Relaxed structures: SrAu4Sn

In SrAu4Sn, one Sr atom in 4 was replaced by K, Ba or La. All runs used one cell of 24 atoms, in which the atoms and the lattice relaxed.

SrAu4Sn (F-43m), relaxed in BLYP (VASP):
{"group": "F-43m", "cell": {"a": 8.336}, "sites": [["Au", "16e", 0.1251, 0.1251, 0.3749], ["Sn", "4d", 0.25, 0.25, 0.75], ["Sr", "4a", 0, 0, 0]]}

SrAu4Sn (F-43m), relaxed in MS-B86bl (VASP):
{"group": "F-43m", "cell": {"a": 7.987}, "sites": [["Au", "16e", 0.1249, 0.1249, 0.3751], ["Sn", "4d", 0.25, 0.25, 0.75], ["Sr", "4a", 0, 0, 0]]}

K substituting for Sr in SrAu4Sn (F-43m), 1 in 4, relaxed in r2SCAN (our DFT code):
{"group": "P-43m", "cell": {"a": 8.021}, "sites": [["Au", "4e", 0.3754, 0.3754, 0.3754], ["Au", "12i", 0.1257, 0.1257, 0.3764], ["K", "1a", 0, 0, 0], ["Sn", "4e", 0.2459, 0.2459, 0.7541], ["Sr", "3c", 0, 0.5, 0.5]]}

K substituting for Sr in SrAu4Sn (F-43m), 1 in 4, relaxed in PBEsol (our DFT code):
{"group": "P-43m", "cell": {"a": 7.939}, "sites": [["Au", "4e", 0.3753, 0.3753, 0.3753], ["Au", "12i", 0.1256, 0.1256, 0.3764], ["K", "1a", 0, 0, 0], ["Sn", "4e", 0.2461, 0.2461, 0.7539], ["Sr", "3c", 0, 0.5, 0.5]]}

K substituting for Sr in SrAu4Sn (F-43m), 1 in 4, relaxed in BLYP (VASP):
{"group": "P-43m", "cell": {"a": 8.341}, "sites": [["Au", "4e", 0.3761, 0.3761, 0.3761], ["Au", "12i", 0.128, 0.128, 0.3801], ["K", "1a", 0, 0, 0], ["Sn", "4e", 0.2458, 0.2458, 0.7542], ["Sr", "3c", 0, 0.5, 0.5]]}

K substituting for Sr in SrAu4Sn (F-43m), 1 in 4, relaxed in MS-B86bl (VASP):
{"group": "P-43m", "cell": {"a": 7.982}, "sites": [["Au", "4e", 0.3754, 0.3754, 0.3754], ["Au", "12i", 0.1257, 0.1257, 0.3768], ["K", "1a", 0, 0, 0], ["Sn", "4e", 0.247, 0.247, 0.753], ["Sr", "3c", 0, 0.5, 0.5]]}

Ba substituting for Sr in SrAu4Sn (F-43m), 1 in 4, relaxed in r2SCAN (our DFT code):
{"group": "P-43m", "cell": {"a": 8.06}, "sites": [["Au", "4e", 0.3757, 0.3757, 0.3757], ["Au", "12i", 0.1278, 0.1278, 0.3801], ["Ba", "1a", 0, 0, 0], ["Sn", "4e", 0.2553, 0.2553, 0.7447], ["Sr", "3c", 0, 0.5, 0.5]]}

Ba substituting for Sr in SrAu4Sn (F-43m), 1 in 4, relaxed in PBEsol (our DFT code):
{"group": "P-43m", "cell": {"a": 7.972}, "sites": [["Au", "4e", 0.3755, 0.3755, 0.3755], ["Au", "12i", 0.1268, 0.1268, 0.3789], ["Ba", "1a", 0, 0, 0], ["Sn", "4e", 0.2549, 0.2549, 0.7451], ["Sr", "3c", 0, 0.5, 0.5]]}

Ba substituting for Sr in SrAu4Sn (F-43m), 1 in 4, relaxed in BLYP (VASP):
{"group": "P-43m", "cell": {"a": 8.379}, "sites": [["Au", "4e", 0.3762, 0.3762, 0.3762], ["Au", "12i", 0.1295, 0.1295, 0.3826], ["Ba", "1a", 0, 0, 0], ["Sn", "4e", 0.2543, 0.2543, 0.7457], ["Sr", "3c", 0, 0.5, 0.5]]}

Ba substituting for Sr in SrAu4Sn (F-43m), 1 in 4, relaxed in MS-B86bl (VASP):
{"group": "P-43m", "cell": {"a": 8.015}, "sites": [["Au", "4e", 0.3756, 0.3756, 0.3756], ["Au", "12i", 0.127, 0.127, 0.3793], ["Ba", "1a", 0, 0, 0], ["Sn", "4e", 0.255, 0.255, 0.745], ["Sr", "3c", 0, 0.5, 0.5]]}

La substituting for Sr in SrAu4Sn (F-43m), 1 in 4, relaxed in r2SCAN (our DFT code):
{"group": "P-43m", "cell": {"a": 8.022}, "sites": [["Au", "4e", 0.375, 0.375, 0.375], ["Au", "12i", 0.1245, 0.1245, 0.3745], ["La", "1a", 0, 0, 0], ["Sn", "4e", 0.2511, 0.2511, 0.7489], ["Sr", "3c", 0, 0.5, 0.5]]}

La substituting for Sr in SrAu4Sn (F-43m), 1 in 4, relaxed in PBEsol (our DFT code):
{"group": "P-43m", "cell": {"a": 7.94}, "sites": [["Au", "4e", 0.375, 0.375, 0.375], ["Au", "12i", 0.1244, 0.1244, 0.3743], ["La", "1a", 0, 0, 0], ["Sn", "4e", 0.2511, 0.2511, 0.7489], ["Sr", "3c", 0, 0.5, 0.5]]}

La substituting for Sr in SrAu4Sn (F-43m), 1 in 4, relaxed in BLYP (VASP):
{"group": "P-43m", "cell": {"a": 8.319}, "sites": [["Au", "4e", 0.3748, 0.3748, 0.3748], ["Au", "12i", 0.124, 0.124, 0.3731], ["La", "1a", 0, 0, 0], ["Sn", "4e", 0.249, 0.249, 0.751], ["Sr", "3c", 0, 0.5, 0.5]]}

La substituting for Sr in SrAu4Sn (F-43m), 1 in 4, relaxed in MS-B86bl (VASP):
{"group": "P-43m", "cell": {"a": 7.98}, "sites": [["Au", "4e", 0.375, 0.375, 0.375], ["Au", "12i", 0.1239, 0.1239, 0.3737], ["La", "1a", 0, 0, 0], ["Sn", "4e", 0.2502, 0.2502, 0.7498], ["Sr", "3c", 0, 0.5, 0.5]]}
